Relaxed structures: PtAg15

One point defect at a time was put into PtAg15: Ag vacancy (site 2 of 5); Ag vacancy (site 4 of 5); C interstitial. The perfect cell has 32 atoms. Its lattice was held, and the atoms relaxed.

PtAg15 (P-6m2), relaxed in PBEsol:
{"group": "P-6m2", "cell": {"a": 5.711, "c": 9.381}, "sites": [["Ag", "1b", 0, 0, 0.5], ["Ag", "2h", "1/3", "2/3", 0.2516], ["Ag", "3j", 0.001, 0.5005, 0], ["Ag", "3k", 0.5007, 0.0014, 0.5], ["Ag", "6n", 0.3316, 0.1658, 0.2483], ["Pt", "1a", 0, 0, 0]]}

A neutral Ag vacancy (site 2 of 5) in PtAg15 (P-6m2), 32-atom cell, relaxed in PBEsol:
{"group": "P3m1", "cell": {"a": 5.711, "c": 18.763}, "sites": [["Ag", "1a", 0, 0, 0.2492], ["Ag", "1a", 0, 0, 0.7508], ["Ag", "1b", "1/3", "2/3", 0.3718], ["Ag", "1b", "1/3", "2/3", 0.6261], ["Ag", "1b", "1/3", "2/3", 0.8758], ["Ag", "3d", 0, 0.5, 0.2472], ["Ag", "3d", 0.0014, 0.5007, 0.4994], ["Ag", "3d", 0.0026, 0.5013, 0.0021], ["Ag", "3d", 0.3315, 0.1657, 0.6242], ["Ag", "3d", 0.3316, 0.1658, 0.1241], ["Ag", "3d", 0.3317, 0.1658, 0.3751], ["Ag", "3d", 0.3317, 0.1658, 0.877], ["Ag", "3d", 0.5007, 0.0014, 0.7508], ["Pt", "1a", 0, 0, 0.0014], ["Pt", "1a", 0, 0, 0.4993]]}

A neutral Ag vacancy (site 4 of 5) in PtAg15 (P-6m2), 32-atom cell, relaxed in PBEsol:
{"group": "Amm2", "cell": {"a": 18.763, "b": 5.711, "c": 9.891}, "sites": [["Ag", "2a", 0, 0, 0.5002], ["Ag", "2a", 0, 0, 0.9997], ["Ag", "2b", 0.5, 0, 0.9991], ["Ag", "4c", 0.1249, 0, 0.333], ["Ag", "4c", 0.1263, 0, 0.8337], ["Ag", "4c", 0.2518, 0, 0.4995], ["Ag", "4c", 0.3749, 0, 0.8351], ["Ag", "4c", 0.3788, 0, 0.3359], ["Ag", "4d", 0, 0.2491, 0.7493], ["Ag", "4e", 0.5, 0.2474, 0.7476], ["Ag", "8f", 0.1265, 0.2488, 0.0824], ["Ag", "8f", 0.2509, 0.2489, 0.2501], ["Ag", "8f", 0.3761, 0.2493, 0.084], ["Pt", "4c", 0.2509, 0, 0.9996]]}

A neutral C interstitial in PtAg15 (P-6m2), 32-atom cell, relaxed in PBEsol (doubtful: the cell, or its vacuum, may be too small for this result):
33
Lattice="5.7107 0 0 -2.8554 4.9456 0 0 0 18.7628" pbc="T T T"
Pt 0.044 0.025 0.012
Ag 2.902 0.021 0.021
Ag -1.376 2.502 0.013
Ag 1.47 2.503 0.021
Ag 1.601 0.925 2.317
Ag 4.474 0.928 2.32
Ag 3.041 3.411 2.32
Ag 0.178 3.4 2.352
Ag 0.282 0.163 4.641
Ag 3.143 0.16 4.642
Ag 1.71 2.642 4.642
Ag -1.153 2.631 4.672
Ag 1.934 1.117 6.931
Ag 4.706 1.094 6.989
Ag 3.3 3.529 6.989
Ag 0.453 3.559 7.016
C 0.55 0.317 8.341
Ag 3.7 2.136 9.458
Ag 0.847 2.156 9.466
Ag -0.565 4.601 9.466
Pt 2.156 4.542 9.552
Ag 1.142 0.659 11.834
Ag -0.258 3.148 11.826
Ag 4.002 0.68 11.851
Ag 2.59 3.126 11.851
Ag 4.094 2.364 14.144
Ag 1.242 2.364 14.156
Ag -0.187 4.84 14.156
Ag 2.678 4.843 14.159
Ag 1.385 0.8 16.486
Ag 4.249 0.798 16.479
Ag -0.042 3.273 16.458
Ag 2.815 3.281 16.479
